Cubic MgCuMn4O8 from first principles

MgCuMn4O8 was derived from CuMn2O4 (I41/amd) by replacing 50% of the Cu by Ni in an ordered pattern, then replacing Ni by Mg.

We optimised the atoms and lattice with plane-wave PBEsol in VASP, keeping the symmetry. For comparison we relaxed it with the machine-learned potential CHGNet 0.3.0.

Computing times, on virtual CPUs of a shared server
Method | k-points | One run
PBEsol (VASP) | 7×7×7 | 2.8 min on 4 CPUs
MS2 (VASP) | 7×7×7 | 11 min on 8 CPUs
CHGNet 0.3.0 | n/a | under 1 s on 1 CPU
One run is the wall time to compute the 14-atom cell from scratch, at fixed geometry with those k-points, plus any analysis of its bands, orbitals and charges, which differs between methods.

A machine-learned potential finds that this structure, once disturbed, distorts and gains at least 31 meV per atom. PBEsol often misses the gap of magnetic compounds like this one. The formation energy's elemental references include antiferromagnetic fcc Mn. Bulk MgCuMn4O8 was computed with parallel spins. At its relaxed geometry under PBEsol, one antiparallel start ends about 100 meV per magnetic atom higher, and no other order was tried.

Formation energy (eV/atom): PBEsol gives −1.760
Spin moment per atom (μB): PBEsol gives 0.64
Volume per atom (Å³): PBEsol gives 9.67, CHGNet 0.3.0 gives 11.11

It has no band gap in PBEsol, and the states at the Fermi level are mainly Mn d.

At 0 K, CHGNet 0.3.0 finds it unstable, with imaginary vibration at the zone centre (down to 513i cm⁻¹).

data_MgCuMn4O8
_symmetry_space_group_name_H-M 'F-43m'
_symmetry_Int_Tables_number 216
_cell_length_a 8.152
_cell_length_b 8.152
_cell_length_c 8.152
_cell_angle_alpha 90
_cell_angle_beta 90
_cell_angle_gamma 90
loop_
_atom_site_label
_atom_site_fract_x
_atom_site_fract_y
_atom_site_fract_z
O1 0.1378 0.1378 0.3622
O2 0.1122 0.1122 0.8878
Mn1 0.1262 0.1262 0.1262
Mg1 0.25 0.25 0.75
Cu1 0 0 0.5